Relaxed structures: CuTaO3

One point defect at a time was put into CuTaO3: Cu vacancy; O vacancy (3-fold site); O vacancy (2-fold site). The perfect cell has 30 atoms. Its lattice was held, and the atoms relaxed.

A neutral Cu vacancy in CuTaO3 (Cmcm), 30-atom cell, spin-polarized, relaxed in PBE:
29
Lattice="-4.0205 -3.765 5.5023 4.0205 -3.765 5.5023 0 7.5299 5.5023" pbc="T T T"
Ta -0.088 -0.693 1.328
O 1.156 -0.124 2.704
O -1.331 -0.033 2.756
Ta 0.024 0.582 4.131
O 0.07 2.463 4.085
Cu -0.101 3.723 5.436
O -1.233 -0.046 5.475
O 1.273 -0.037 5.465
O 2.756 -3.565 5.552
O -0.253 4.963 6.809
Ta 0.033 -0.66 6.895
O 0.118 -2.459 7.031
O -1.346 -0.09 8.244
Cu -3.477 -0.02 8.245
Cu -0.685 3.734 8.205
Cu 0.629 -3.721 8.293
O 1.177 0.11 8.256
O -0.268 2.467 9.493
Ta -0.115 0.671 9.61
O 0.186 -4.978 9.67
O -2.84 3.558 10.943
Cu 0.151 -3.73 11.043
O -1.311 -0.098 11.021
O 1.18 0.168 11.035
O 0.161 -2.471 12.407
Ta -0.013 -0.597 12.362
O 1.292 0.076 13.747
O -1.196 0.05 13.782
Ta 0.004 0.682 15.166

A neutral O vacancy (3-fold site) in CuTaO3 (Cmcm), 30-atom cell, relaxed in PBE:
29
Lattice="-4.0205 -3.765 5.5023 4.0205 -3.765 5.5023 0 7.5299 5.5023" pbc="T T T"
Ta -0.042 -0.721 1.384
O -1.188 -0.169 2.869
O 0.061 2.47 4.141
Ta 0.009 0.602 4.173
O 1.241 -0.218 5.417
Cu 0.075 3.707 5.528
O 2.655 -3.72 5.64
O -1.226 0.109 5.592
Cu 0.949 -3.09 6.272
Ta -0.012 -0.735 6.879
O 0.001 4.95 6.911
Cu -1.064 -3.059 7.389
O -2.737 -3.677 8.139
O 1.236 -0.13 8.187
Cu 0.01 3.643 8.236
O -1.269 -0.23 8.277
Cu -3.967 -0.009 8.288
O 2.72 3.731 8.321
O 0.002 2.344 9.515
Ta -0.015 0.536 9.613
O -0.084 -5.042 9.777
O 1.228 -0.079 10.99
O -2.889 3.614 10.956
Cu -0.011 -3.775 11.099
O -1.281 0.028 11.056
O 0.007 -2.481 12.448
Ta -0.032 -0.604 12.407
O 1.188 0.22 13.704
Ta -0.05 0.681 15.139

A neutral O vacancy (2-fold site) in CuTaO3 (Cmcm), 30-atom cell, relaxed in PBE:
29
Lattice="-4.0205 -3.765 5.5023 4.0205 -3.765 5.5023 0 7.5299 5.5023" pbc="T T T"
Ta -0.212 -0.634 1.364
O 1.162 -0.019 2.6
Ta 0.032 0.641 4.091
O 0.186 2.498 4.126
O 1.248 -0.103 5.441
Cu 0.192 3.814 5.449
Cu 0.036 -3.765 5.502
O 2.552 -3.765 5.502
O -1.23 0.075 5.504
O -0.013 5.029 6.832
O -0.075 -2.517 6.894
Ta 0.001 -0.641 6.865
Cu -0.03 3.779 8.224
Cu -0.03 -3.779 8.283
O 2.684 -3.617 8.256
Cu -3.655 0 8.253
O -1.261 0 8.253
O 1.225 0 8.253
O 2.684 3.617 8.251
Ta 0.001 0.641 9.642
O -0.075 2.517 9.613
O -0.013 -5.029 9.675
O -1.23 -0.075 11.003
Cu 0.192 -3.814 11.058
O 1.248 0.103 11.066
O 0.186 -2.498 12.381
Ta 0.032 -0.641 12.416
O 1.162 0.019 13.906
Ta -0.212 0.634 15.143
